Relaxed structures: Ga2S3

In Ga2S3, every Ga atom was replaced by Al or In. Each began in the structure of Ga2S3, and the atoms and the lattice relaxed within its symmetry.

Ga2S3 (Cc), relaxed in PBEsol (VASP):
{"group": "Cc", "cell": {"a": 11.099, "b": 6.38, "c": 6.997, "beta": 121.02}, "sites": [["Ga", "4a", 0.2974, 0.433, 0.8808], ["Ga", "4a", 0.4565, 0.0969, 0.372], ["S", "4a", 0.0038, 0.0858, 0.0163], ["S", "4a", 0.1593, 0.4029, 0.4948], ["S", "4a", 0.3221, 0.083, 0.9871]]}

Al2S3 (Cc), held on the lattice of Ga2S3, relaxed in PBEsol (VASP):
{"group": "Cc", "cell": {"a": 11.1, "b": 6.38, "c": 6.997, "beta": 121.02}, "sites": [["Al", "4a", 0.2976, 0.4314, 0.8861], ["Al", "4a", 0.4555, 0.0965, 0.3721], ["S", "4a", 0.1603, 0.4113, 0.5008], ["S", "4a", 0.3258, 0.0831, 0.9893], ["S", "4a", 0.4999, 0.4154, 0.5027]]}
